Relaxed structures from a DFT study of Pd on Zr's site in ZrO2 (P42/nmc)

They can include metastable forms and reference structures, such as a clean host or a free molecule. Learned potentials proposed many of the starting structures, and made any amorphous part.

A periodic cell (O96PdZr47, charge +5, atomic moments summing to 0.9 μB), relaxed in r2SCAN:
144
Lattice="0 -7.2017 10.4544 7.2017 -10.8025 0 7.2017 10.8025 0" pbc="T T T"
O 8.1 -6.246 0.225
O 4.474 -2.683 0.227
O 8.093 -2.683 0.229
O 11.692 -2.691 0.228
O 8.1 0.921 0.236
O 11.712 0.921 0.24
O 8.08 4.5 0.244
O 8.014 8.028 0.235
O 4.497 -6.281 0.253
O 0.819 0.929 0.344
O 4.47 0.882 0.29
O 4.429 4.487 0.261
Zr 0.767 -0.963 1.238
Zr 8.147 -0.885 1.245
Zr 11.678 -0.892 1.246
Zr 8.091 -8.005 1.252
Zr 4.51 -4.486 1.283
Zr 11.718 -4.483 1.265
Zr 8.065 -4.447 1.293
Zr 4.689 -0.936 1.31
Zr 4.477 2.725 1.316
Zr 8.096 2.709 1.297
Zr 11.71 2.717 1.291
Zr 8.078 6.269 1.312
O 2.718 -0.792 2.006
O 9.903 -0.903 2.348
O 9.9 2.759 2.332
O 9.848 -8.432 2.393
O 6.349 -8.214 2.398
O 2.704 -4.546 2.381
O 6.29 -4.472 2.365
O 9.9 -4.541 2.353
O 6.415 -0.926 2.412
O 13.399 -0.928 2.393
O 6.275 2.638 2.385
O 6.286 6.278 2.371
O 8.127 -6.349 2.835
O 0.918 -2.668 2.843
O 4.483 -2.654 2.847
O 8.148 0.94 2.83
O 11.637 0.936 2.833
O 4.562 -6.356 2.877
O 8.116 -2.747 2.875
O 11.7 -2.745 2.861
O 4.44 4.403 2.866
O 8.065 4.465 2.887
O 8.037 -10.276 3.042
O 4.569 0.718 2.964
Pd 2.698 0.528 3.387
Zr 6.153 -9.87 3.895
Zr 2.715 -6.374 3.858
Zr 6.333 -6.352 3.937
Zr 9.888 -6.015 3.899
Zr 2.699 -2.901 3.903
Zr 6.296 -2.696 3.934
Zr 13.512 -2.676 3.922
Zr 9.914 -2.579 3.852
Zr 6.417 0.944 3.896
Zr 9.89 0.911 3.916
Zr 6.273 4.473 3.925
O 2.769 -0.936 4.649
O 6.575 -11.576 4.999
O 9.888 -9.169 5.047
O 2.698 -4.636 4.999
O 6.407 -4.562 4.953
O 13.42 -4.532 4.959
O 9.874 -4.299 4.981
O 9.887 -0.87 4.996
O 6.006 -0.754 5.001
O 9.899 2.689 4.971
O 6.48 -8.169 5.059
O 6.11 2.646 5.061
O 4.538 -9.905 5.437
O 8.048 0.908 5.439
O 4.596 -6.361 5.486
O 8.351 -6.343 5.467
O 11.444 -6.31 5.476
O 0.969 -2.755 5.474
O 4.462 -2.78 5.474
O 7.909 -2.59 5.489
O 11.843 -2.591 5.475
O 7.982 4.451 5.496
O 8.708 -9.655 5.704
O 3.884 1.169 5.692
Zr 8.072 -4.421 6.528
Zr 11.703 -4.417 6.536
Zr 8.055 -11.808 6.58
Zr 4.448 -8.122 6.55
Zr 0.89 -4.559 6.551
Zr 4.46 -4.574 6.554
Zr 4.51 -1.007 6.554
Zr 8.084 -0.857 6.577
Zr 11.657 -0.87 6.584
Zr 8.104 2.688 6.554
Zr 7.972 -7.919 6.753
Zr 11.809 -7.902 6.753
O 9.888 -11.65 7.489
O 2.682 -8.098 7.548
O 6.269 -11.69 7.606
O 9.889 -7.963 7.56
O 6.261 -4.479 7.588
O 9.887 -4.536 7.561
O 2.682 -4.396 7.59
O 13.501 -4.441 7.588
O 6.288 -0.896 7.606
O 9.871 -0.905 7.599
O 6.185 -8.032 7.694
O 6.381 2.793 7.695
O 8.077 -13.398 8.079
O 4.47 -9.912 8.075
O 8.034 -9.834 8.068
O 8.02 -6.256 8.113
O 0.922 -6.211 8.131
O 4.425 -6.238 8.122
O 11.747 -6.24 8.117
O 8.095 -2.73 8.084
O 11.663 -2.699 8.08
O 4.49 -2.61 8.081
O 8.077 0.89 8.07
O 4.536 0.976 8.062
Zr 6.266 -13.47 9.137
Zr 2.668 -9.917 9.147
Zr 9.898 -9.884 9.084
Zr 9.882 -6.256 9.13
Zr 2.687 -2.682 9.145
Zr 6.293 -2.712 9.138
Zr 6.263 -9.896 9.157
Zr 2.668 -6.296 9.212
Zr 6.207 -6.262 9.193
Zr 13.547 -6.264 9.218
Zr 9.882 -2.692 9.17
Zr 6.295 0.864 9.169
O 9.907 -11.657 10.137
O 2.498 -8.126 10.078
O 6.307 -15.242 10.227
O 6.278 -11.677 10.213
O 9.895 -8.088 10.159
O 13.494 -8.105 10.232
O 2.648 -4.474 10.236
O 6.244 -4.481 10.232
O 9.906 -4.482 10.2
O 6.229 -0.936 10.208
O 9.889 -0.9 10.22
O 6.296 -8.088 10.251

A periodic cell (O40PdZr19, charge +4, atomic moments summing to 1.8 μB), relaxed in r2SCAN:
60
Lattice="3.6008 7.2017 -5.2272 3.6008 7.2017 5.2272 7.2017 -3.6008 -5.2272" pbc="T T T"
O 9.846 2.798 -8.007
O 10.016 6.1 -8
O 8.06 4.463 -7.614
Zr 6.27 4.36 -6.628
Zr 9.925 4.442 -6.514
O 6.26 6.257 -5.616
O 6.232 2.681 -5.435
O 10.034 2.676 -5.408
O 9.998 6.252 -5.371
O 13.422 9.985 -5.44
O 8.076 0.939 -5.051
O 4.33 4.483 -5.068
O 8.204 4.455 -5.057
O 8.084 8.054 -4.977
O 11.839 8.057 -5.003
O 6.29 6.155 -4.138
Zr 8.146 -0.839 -3.975
Zr 4.556 2.756 -3.961
Zr 8.366 6.247 -3.973
Zr 4.229 6.312 -4.023
Zr 8.015 9.877 -3.967
Zr 8.1 2.693 -3.938
Zr 11.769 6.333 -3.87
Zr 11.625 9.864 -3.918
O 6.286 10.188 -2.985
O 2.79 2.703 -2.884
O 9.864 2.74 -2.814
O 6.307 2.787 -2.842
O 9.986 6.42 -2.76
O 9.795 9.785 -2.813
O 4.611 0.842 -2.376
O 8.022 0.956 -2.423
O 4.576 4.69 -2.438
O 8.058 4.713 -2.398
O 11.755 8.141 -2.385
O 8.128 11.781 -2.424
O 4.788 7.924 -2.264
O 7.847 7.952 -2.255
Zr 2.751 0.987 -1.415
Zr 6.268 11.757 -1.419
Zr 6.336 0.812 -1.279
Zr 6.322 4.286 -1.299
Zr 2.777 4.555 -1.328
Zr 9.902 4.578 -1.278
Zr 9.926 8.08 -1.302
Pd 6.309 8.04 -0.993
O 6.243 6.24 -0.48
O 6.336 9.868 -0.397
O 2.729 2.731 -0.312
O 6.37 2.569 -0.203
O 9.814 6.348 -0.157
O 0.863 0.946 0.247
O 4.617 4.457 0.204
O 7.973 4.512 0.25
O 4.706 8.096 0.28
O 7.895 8.074 0.307
Zr 4.486 6.248 1.362
Zr 8.192 6.235 1.412
O 6.324 6.362 2.333
O 4.486 8.15 2.862

A periodic cell (O40PdZr19, charge -4), relaxed in r2SCAN:
60
Lattice="3.6008 7.2017 -5.2272 3.6008 7.2017 5.2272 7.2017 -3.6008 -5.2272" pbc="T T T"
O 9.893 2.335 -8.317
O 8.289 4.535 -7.718
Zr 6.416 4.506 -6.621
Zr 9.987 4.663 -6.501
O 9.567 2.781 -5.783
O 6.541 2.728 -5.702
O 13.623 9.816 -5.657
O 6.133 6.263 -5.597
O 9.843 6.474 -5.454
O 8.072 4.655 -5.025
O 11.704 8.097 -5.035
O 8.07 0.835 -4.94
O 4.514 4.36 -4.944
O 7.736 8.077 -4.782
Zr 8.123 2.754 -4.055
Zr 4.46 6.292 -4.062
Zr 11.663 6.266 -3.958
Zr 8.036 9.969 -3.958
Zr 8.157 -1.014 -3.889
Zr 11.676 9.855 -3.941
Zr 4.342 2.678 -3.757
Zr 8.063 6.329 -3.824
O 9.922 10.454 -3.153
O 9.932 2.917 -3.135
O 6.163 5.845 -3.105
O 6.335 2.716 -2.99
O 6.331 -0.723 -2.824
O 9.883 6.188 -2.82
O 6.298 10.042 -2.839
O 2.519 2.747 -2.747
O 4.306 8.025 -2.57
O 8.502 8.518 -2.471
O 8.228 1.075 -2.353
O 8.102 4.394 -2.428
O 11.506 8.182 -2.402
O 8.105 11.899 -2.286
O 4.438 4.248 -2.199
O 4.496 1.207 -2.094
Zr 6.432 0.992 -1.444
Zr 9.913 4.382 -1.448
Zr 6.322 4.496 -1.412
Pd 7.166 7.412 -1.42
Zr 2.588 4.519 -1.317
Zr 2.701 0.902 -1.235
Zr 6.384 11.451 -1.201
Zr 9.878 7.973 -1.118
O 6.161 2.686 -0.318
O 2.625 2.722 -0.202
O 9.974 6.12 -0.188
O 6.236 6.098 -0.102
O 6.279 9.815 -0.03
O 8.176 4.375 0.103
O 0.951 0.882 0.176
O 4.176 4.625 0.333
O 4.229 8.088 0.297
O 8.539 8.12 0.638
Zr 8.171 6.16 1.168
Zr 4.644 6.333 1.373
O 6.494 6.422 2.369
O 4.557 8.044 2.84

A periodic cell (O96PdZr47, charge -4), relaxed in r2SCAN:
144
Lattice="0 -7.2017 10.4544 7.2017 -10.8025 0 7.2017 10.8025 0" pbc="T T T"
O 0.889 0.963 0.145
O 4.415 0.874 0.178
O 4.484 4.543 0.249
O 4.497 -6.276 0.276
O 8.07 -6.317 0.307
O 8.093 -2.683 0.319
O 11.657 -2.684 0.347
O 4.541 -2.64 0.251
O 8.109 0.944 0.29
O 11.662 0.903 0.303
O 8.095 4.54 0.25
O 8.028 8.099 0.268
Zr 0.888 -0.808 1.226
Zr 8.146 -4.513 1.328
Zr 4.545 -4.448 1.289
Zr 8.121 -0.86 1.349
Zr 4.528 2.69 1.256
Zr 11.735 2.719 1.315
Zr 8.143 2.753 1.311
Zr 8.121 6.338 1.334
Zr 8.183 -8.136 1.351
Zr 11.695 -4.503 1.354
Zr 11.695 -0.881 1.364
Zr 4.539 -0.835 1.357
O 2.67 -1.338 2.033
O 6.341 3.016 2.188
O 6.344 -8.063 2.32
O 9.959 -7.951 2.289
O 6.351 -4.556 2.321
O 2.747 -4.505 2.301
O 13.525 -0.995 2.316
O 9.923 2.682 2.323
O 6.302 6.298 2.328
O 9.902 -4.44 2.352
O 6.321 -1.007 2.382
O 9.905 -0.823 2.373
O 8.093 -9.963 2.691
O 4.789 1.066 2.656
O 4.519 -6.314 2.874
O 8.147 -6.324 2.947
O 4.593 -2.849 2.86
O 8.149 -2.71 2.915
O 11.684 -2.708 2.93
O 8.064 0.926 2.881
O 11.762 0.9 2.913
O 4.487 4.583 2.93
O 8.177 4.58 2.87
O 0.895 -2.839 2.99
Zr 6.454 -9.946 3.844
Zr 2.782 -2.62 3.809
Zr 6.324 -6.35 3.902
Zr 2.731 -6.224 3.926
Zr 6.354 -2.747 3.92
Zr 9.923 0.878 3.943
Zr 6.33 4.498 3.863
Zr 9.946 -6.555 3.993
Zr 9.916 -2.831 3.986
Zr 13.503 -2.718 3.955
Pd 3.5 0.136 3.956
Zr 6.314 0.817 4.014
O 6.58 2.712 4.799
O 6.055 -11.692 4.88
O 6.183 -8.152 4.908
O 6.374 -4.554 4.933
O 9.885 -0.967 4.938
O 9.897 2.756 4.89
O 9.92 -4.666 4.974
O 13.436 -4.536 4.954
O 2.717 -4.389 4.951
O 6.535 -0.982 4.976
O 9.957 -8.177 5.18
O 2.559 -1.156 5.23
O 8.044 -6.418 5.529
O 11.813 -6.399 5.52
O 4.484 -6.256 5.476
O 8.207 -2.794 5.544
O 11.62 -2.773 5.543
O 4.671 -2.682 5.466
O 8.22 0.88 5.529
O 8.165 4.581 5.47
O 7.782 -13.477 5.623
O 7.854 -9.975 5.561
O 4.288 -9.901 5.564
O 5.051 0.957 5.815
Zr 8.092 2.727 6.449
Zr 8.137 -8.227 6.522
Zr 4.5 -8.1 6.486
Zr 8.119 -4.602 6.526
Zr 11.702 -4.583 6.516
Zr 0.882 -4.475 6.519
Zr 4.504 -4.469 6.504
Zr 4.481 -0.904 6.502
Zr 8.113 -0.95 6.529
Zr 11.695 -0.927 6.495
Zr 8.138 -11.706 6.632
Zr 11.612 -8.121 6.656
O 2.694 -8.026 7.498
O 2.701 -4.443 7.542
O 6.307 -4.445 7.524
O 6.337 2.819 7.533
O 6.253 -11.676 7.569
O 6.307 -8.073 7.562
O 9.909 -4.494 7.574
O 13.49 -4.481 7.577
O 6.289 -0.902 7.592
O 9.913 -0.877 7.58
O 9.954 -11.575 7.678
O 9.83 -8.104 7.721
O 4.49 -9.819 8.123
O 11.667 -6.305 8.135
O 0.904 -6.213 8.052
O 4.512 -6.244 8.053
O 8.097 -6.222 8.146
O 4.479 -2.674 8.083
O 8.109 -2.653 8.127
O 11.697 -2.681 8.131
O 8.091 0.935 8.098
O 8.122 -13.431 8.171
O 8.087 -9.916 8.162
O 4.491 1.044 8.253
Zr 2.687 -9.876 9.117
Zr 2.703 -6.281 9.071
Zr 6.287 -6.294 9.111
Zr 13.531 -6.281 9.099
Zr 6.296 -2.659 9.127
Zr 9.91 -2.657 9.145
Zr 6.279 -13.489 9.164
Zr 6.265 -9.865 9.163
Zr 9.89 -9.883 9.24
Zr 9.882 -6.281 9.21
Zr 2.724 -2.682 9.185
Zr 6.329 0.907 9.164
O 2.581 -8.069 10.052
O 6.242 -4.5 10.109
O 6.214 -15.295 10.156
O 6.287 -11.676 10.17
O 9.861 -11.706 10.24
O 6.33 -8.05 10.204
O 13.499 -8.065 10.161
O 2.716 -4.486 10.156
O 9.904 -4.458 10.18
O 6.264 -0.88 10.181
O 9.919 -0.85 10.176
O 9.864 -8.072 10.265

A periodic cell (O40PdZr19, charge -4), relaxed in r2SCAN:
60
Lattice="3.6008 7.2017 -5.2272 3.6008 7.2017 5.2272 7.2017 -3.6008 -5.2272" pbc="T T T"
O 9.889 2.562 -8.182
O 8.156 4.543 -7.591
Zr 9.954 4.555 -6.562
Zr 6.391 4.52 -6.484
O 6.585 2.693 -5.657
O 9.623 2.711 -5.656
O 9.759 6.392 -5.579
O 6.345 6.356 -5.468
O 13.566 9.806 -5.53
O 8.082 8.184 -4.996
O 8.172 0.824 -4.892
O 4.716 4.451 -4.921
O 8.034 4.58 -4.892
O 11.491 8.128 -4.929
O 11.089 4.488 -4.781
Zr 8.104 2.701 -3.99
Zr 8.108 -1.019 -3.922
Zr 4.386 2.661 -3.908
Zr 4.535 6.275 -3.879
Zr 11.702 6.281 -3.942
Zr 8.096 6.42 -3.921
Zr 8.067 9.931 -3.878
Zr 11.702 9.901 -3.924
O 6.258 2.748 -2.961
O 9.949 2.657 -2.962
O 9.915 10.039 -2.953
O 6.324 -0.814 -2.9
O 6.324 6.088 -2.921
O 9.882 6.221 -2.901
O 6.278 10.117 -2.922
O 2.634 2.706 -2.787
O 4.412 8.065 -2.461
O 8.19 8.14 -2.459
O 11.65 8.065 -2.362
O 4.462 0.963 -2.348
O 8.077 1.055 -2.294
O 4.437 4.444 -2.314
O 8.131 4.352 -2.296
O 8.168 11.76 -2.313
Zr 6.281 4.507 -1.431
Zr 6.324 11.694 -1.426
Zr 2.701 0.9 -1.292
Zr 6.288 0.98 -1.331
Zr 9.921 4.421 -1.33
Zr 2.613 4.485 -1.256
Zr 9.851 8.052 -1.335
O 10.045 6.214 -0.352
O 6.246 2.796 -0.302
Pd 6.305 8.095 -0.314
O 2.656 2.648 -0.242
O 6.352 6.048 -0.092
O 6.255 10.145 -0.096
O 0.918 0.82 0.228
O 8.324 4.471 0.301
O 4.283 4.551 0.307
O 8.719 8.117 0.449
Zr 4.617 6.341 1.319
Zr 8.105 6.318 1.283
O 6.368 6.299 2.441
O 4.542 8.046 2.876

A periodic cell (O40PdZr19, charge -4), relaxed in r2SCAN:
60
Lattice="3.6008 7.2017 -5.2272 3.6008 7.2017 5.2272 7.2017 -3.6008 -5.2272" pbc="T T T"
O 9.8 2.266 -8.258
O 8.192 4.471 -7.564
Zr 6.387 4.484 -6.488
Zr 9.919 4.545 -6.415
O 9.669 2.662 -5.621
O 6.429 2.675 -5.545
O 6.339 6.299 -5.457
O 9.799 6.359 -5.496
O 13.548 9.807 -5.541
O 8.062 8.144 -5.016
O 8.033 0.824 -4.879
O 4.625 4.419 -4.949
O 8.078 4.519 -4.884
O 11.491 8.091 -4.882
Zr 8.105 -1.027 -3.954
Zr 4.409 2.654 -3.902
Zr 8.092 2.665 -3.885
Zr 4.469 6.231 -3.91
Zr 11.686 6.262 -3.909
Zr 8.064 6.377 -3.908
Zr 8.095 9.903 -3.917
Zr 11.659 9.883 -3.934
O 9.96 2.76 -2.987
O 6.364 -0.797 -2.854
O 6.228 2.616 -2.937
O 6.29 6.018 -2.929
O 9.847 6.016 -2.919
O 9.906 10.01 -2.879
O 2.657 2.625 -2.817
O 4.19 7.762 -2.48
O 8.274 8.027 -2.508
O 4.473 0.883 -2.345
O 4.449 4.387 -2.294
O 11.573 7.895 -2.286
O 8.196 11.808 -2.278
O 8.104 1.165 -2.184
O 8.049 4.272 -2.231
Pd 6.104 8.768 -2.079
Zr 9.895 4.396 -1.373
Zr 2.706 0.863 -1.295
Zr 6.294 0.976 -1.324
Zr 2.617 4.462 -1.3
Zr 6.242 4.609 -1.284
Zr 6.353 11.619 -1.312
Zr 9.828 8.052 -1.222
O 2.644 2.636 -0.284
O 9.931 6.207 -0.285
O 6.22 2.771 -0.247
O 6.357 6.198 -0.078
O 6.24 10.016 -0.064
O 0.896 0.804 0.198
O 8.24 4.448 0.315
O 4.4 4.54 0.261
O 4.264 8.063 0.335
O 8.299 8.085 0.335
Zr 4.638 6.301 1.328
Zr 8.126 6.292 1.285
O 2.694 3.388 2.049
O 6.392 6.277 2.431
O 4.556 8.022 2.877

A periodic cell (O40PdZr19, charge -3, atomic moments summing to 1 μB), relaxed in r2SCAN:
60
Lattice="3.6008 7.2017 -5.2272 3.6008 7.2017 5.2272 7.2017 -3.6008 -5.2272" pbc="T T T"
O 9.929 2.658 -8.103
O 8.183 4.559 -7.542
Zr 6.404 4.502 -6.479
Zr 10.026 4.524 -6.528
O 6.386 2.67 -5.56
O 9.689 2.714 -5.565
O 9.781 6.342 -5.542
O 6.299 6.35 -5.475
O 13.484 9.812 -5.472
O 8.057 8.151 -5.051
O 8.104 0.846 -4.873
O 4.635 4.491 -4.934
O 8.011 4.534 -4.886
O 11.382 8.156 -4.836
Zr 8.177 -0.957 -3.859
Zr 4.443 2.709 -3.909
Zr 8.119 2.701 -3.922
Zr 4.562 6.299 -3.874
Zr 11.687 6.321 -3.913
Zr 8.121 6.395 -3.941
Zr 8.152 9.897 -3.913
Zr 11.748 9.913 -3.877
O 6.346 -0.854 -2.89
O 6.268 2.672 -2.937
O 9.933 2.669 -2.908
O 6.348 6.074 -2.938
O 9.884 6.163 -2.868
O 6.363 10.132 -2.936
O 9.952 10.081 -2.905
O 2.665 2.649 -2.821
O 8.292 8.136 -2.583
O 4.505 0.926 -2.377
O 8.116 4.326 -2.266
O 4.447 4.444 -2.309
O 4.551 8.098 -2.342
O 11.669 8.065 -2.307
O 8.202 11.815 -2.305
O 8.11 0.967 -2.246
Zr 6.391 11.691 -1.377
Zr 2.741 0.894 -1.322
Zr 6.304 0.965 -1.306
Zr 9.912 4.44 -1.287
Zr 6.299 4.547 -1.349
Zr 9.843 8.058 -1.311
Zr 2.652 4.495 -1.215
Pd 6.379 8.131 -0.96
O 2.609 2.649 -0.255
O 6.169 2.788 -0.295
O 9.874 6.272 -0.298
O 6.264 6.092 -0.086
O 6.178 10.177 -0.073
O 0.817 0.864 0.315
O 4.268 4.528 0.322
O 8.212 4.467 0.313
O 8.225 8.116 0.293
O 4.129 8.094 0.439
Zr 8.152 6.286 1.307
Zr 4.595 6.302 1.355
O 6.383 6.345 2.403
O 4.527 8.023 2.948

A periodic cell (O40PdZr19, charge +6, atomic moments summing to 1.7 μB), relaxed in r2SCAN:
60
Lattice="3.6008 7.2017 -5.2272 3.6008 7.2017 5.2272 7.2017 -3.6008 -5.2272" pbc="T T T"
O 9.975 2.913 -8.06
O 9.964 6.094 -8.031
O 7.942 4.454 -7.747
Zr 9.618 4.524 -6.563
O 6.161 6.253 -5.591
O 6.294 2.81 -5.456
O 13.526 10.02 -5.456
O 9.953 2.78 -5.39
O 9.876 6.31 -5.372
O 8.099 1.046 -5.089
O 8.058 4.565 -5.145
O 11.868 8.048 -5.056
O 7.991 8.143 -5.071
Zr 4.407 6.136 -4.098
Zr 8.07 6.352 -4.067
Zr 8.093 9.972 -4.087
Zr 8.058 -0.687 -4.008
Zr 7.996 2.802 -4.001
Zr 11.718 9.935 -3.963
Zr 4.557 2.584 -3.941
Zr 11.613 6.446 -3.754
O 6.138 6.839 -3.086
O 2.723 2.647 -2.952
O 6.224 9.761 -2.896
O 9.828 9.841 -2.856
O 6.3 2.704 -2.779
O 9.726 2.75 -2.769
O 9.804 6.456 -2.793
O 7.937 4.708 -2.565
O 7.943 11.71 -2.555
O 8.043 0.857 -2.473
O 4.564 4.594 -2.545
O 11.799 8.187 -2.456
O 4.516 0.804 -2.386
O 8.184 8.219 -2.412
Pd 6.433 8.202 -1.71
Zr 2.686 0.969 -1.36
Zr 9.695 4.579 -1.434
Zr 2.807 4.656 -1.373
Zr 9.744 11.695 -1.431
Zr 6.19 11.797 -1.355
Zr 6.293 0.829 -1.323
Zr 6.281 4.364 -1.334
Zr 10.005 8.156 -1.243
O 4.601 8.155 -1.089
O 6.667 6.582 -0.561
O 6.601 9.653 -0.405
O 2.758 2.871 -0.309
O 10.187 6.171 -0.254
O 6.328 2.623 -0.209
O 8.013 4.551 0.088
O 4.695 4.659 0.101
O 7.903 11.561 0.059
O 8.572 7.999 0.335
O 4.68 8.164 0.327
O 1.123 0.945 0.491
Zr 8.104 6.291 1.327
Zr 4.317 6.289 1.428
O 6.231 6.331 2.194
O 4.389 8.137 2.864

A periodic cell (O96PdZr47, charge +6, atomic moments summing to 1.7 μB), relaxed in r2SCAN:
144
Lattice="0 -7.2017 10.4544 7.2017 -10.8025 0 7.2017 10.8025 0" pbc="T T T"
O 8.077 -6.182 0.206
O 8.049 -2.68 0.209
O 4.428 0.914 0.245
O 8.061 0.891 0.225
O 11.742 0.882 0.219
O 4.428 4.497 0.247
O 8.08 7.944 0.212
O 4.577 -6.399 0.264
O 4.47 -2.725 0.253
O 11.79 -2.662 0.253
O 8.085 4.455 0.259
O 1.05 0.884 0.651
Zr 4.47 -4.574 1.235
Zr 11.706 -4.484 1.249
Zr 0.804 -1.112 1.234
Zr 8.045 -7.903 1.252
Zr 8.066 -4.412 1.312
Zr 4.536 -0.905 1.273
Zr 8.07 -0.897 1.288
Zr 11.694 -0.902 1.307
Zr 4.542 2.719 1.297
Zr 8.106 2.656 1.309
Zr 8.085 6.191 1.344
Zr 11.697 2.64 1.35
O 2.555 -0.449 2.232
O 9.878 -0.983 2.295
O 9.806 -8.352 2.355
O 6.355 -8.304 2.445
O 2.714 -4.493 2.416
O 9.912 -4.532 2.355
O 6.223 -4.425 2.354
O 6.308 -0.919 2.378
O 13.532 -0.72 2.426
O 6.327 2.671 2.378
O 9.883 2.746 2.369
O 6.274 6.291 2.375
O 8.079 -6.323 2.823
O 0.915 -2.621 2.838
O 4.364 -2.489 2.841
O 8.131 0.874 2.837
O 11.561 0.888 2.831
O 4.454 4.389 2.848
O 4.549 -6.38 2.876
O 8.078 -2.748 2.857
O 11.74 -2.64 2.864
O 4.598 0.903 2.852
O 8.092 4.527 2.917
Pd 2.823 0.915 3.586
Zr 6.208 -2.765 3.811
Zr 2.717 -6.353 3.924
Zr 9.891 -6.186 3.914
Zr 13.485 -2.684 3.944
Zr 9.894 -2.645 3.871
Zr 6.269 4.538 3.926
Zr 6.015 -9.922 3.983
Zr 6.295 -6.359 3.969
Zr 2.671 -2.857 3.964
Zr 9.821 0.91 3.963
Zr 6.374 0.956 3.957
O 8.169 -9.893 4.152
O 10.301 -8.362 4.796
O 3.027 -0.685 4.752
O 2.718 -4.571 5.011
O 6.389 -4.529 4.955
O 13.558 -4.46 4.991
O 9.849 -4.438 4.959
O 6.517 -1.067 5.02
O 9.914 -0.885 4.971
O 9.92 2.692 5.006
O 6.308 2.77 4.979
O 6.321 -11.714 5.078
O 6.325 -8.131 5.083
O 11.622 -6.289 5.447
O 4.453 -2.713 5.436
O 4.497 -9.912 5.473
O 8.251 -6.393 5.453
O 4.543 -6.309 5.496
O 1.061 -2.652 5.471
O 8.126 -2.655 5.48
O 11.7 -2.713 5.472
O 8.089 0.931 5.477
O 8.221 -9.931 5.577
O 5.024 0.745 5.594
O 8.114 4.503 5.575
Zr 11.774 -8.164 6.506
Zr 8.053 -4.522 6.527
Zr 11.65 -4.502 6.534
Zr 11.631 -0.943 6.549
Zr 4.423 -8.086 6.579
Zr 0.876 -4.522 6.589
Zr 4.449 -4.521 6.569
Zr 4.51 -0.954 6.604
Zr 8.086 -0.849 6.594
Zr 8.093 2.712 6.586
Zr 7.931 -11.816 6.687
Zr 7.93 -8.035 6.661
O 9.866 -8.193 7.361
O 9.854 -11.713 7.471
O 2.666 -8.077 7.63
O 9.854 -4.57 7.577
O 13.445 -4.554 7.602
O 6.274 -4.549 7.584
O 2.672 -4.448 7.613
O 9.876 -0.95 7.617
O 6.309 2.708 7.625
O 6.184 -11.768 7.686
O 6.192 -8.079 7.696
O 6.308 -0.905 7.657
O 7.997 -9.926 8.033
O 11.634 -6.391 8.042
O 8.034 -13.49 8.088
O 4.446 -9.917 8.078
O 8.047 -6.363 8.077
O 4.431 -6.266 8.107
O 8.072 -2.768 8.085
O 11.647 -2.777 8.101
O 4.496 -2.691 8.085
O 4.47 0.893 8.092
O 8.094 0.881 8.086
O 0.876 -6.266 8.264
Zr 9.84 -9.894 9.059
Zr 9.858 -6.282 9.128
Zr 13.374 -6.326 9.087
Zr 9.853 -2.756 9.135
Zr 2.685 -2.698 9.146
Zr 6.282 -2.715 9.15
Zr 6.278 0.842 9.145
Zr 6.233 -13.517 9.174
Zr 2.679 -9.96 9.167
Zr 6.205 -9.909 9.19
Zr 2.693 -6.317 9.228
Zr 6.223 -6.294 9.172
O 9.927 -11.643 10.14
O 9.898 -8.111 10.094
O 6.45 -15.377 10.24
O 6.23 -11.709 10.223
O 2.63 -8.175 10.224
O 13.646 -8.085 10.222
O 2.601 -4.457 10.225
O 6.222 -4.503 10.229
O 9.91 -4.543 10.218
O 6.25 -0.953 10.222
O 9.949 -0.986 10.224
O 6.204 -8.094 10.252
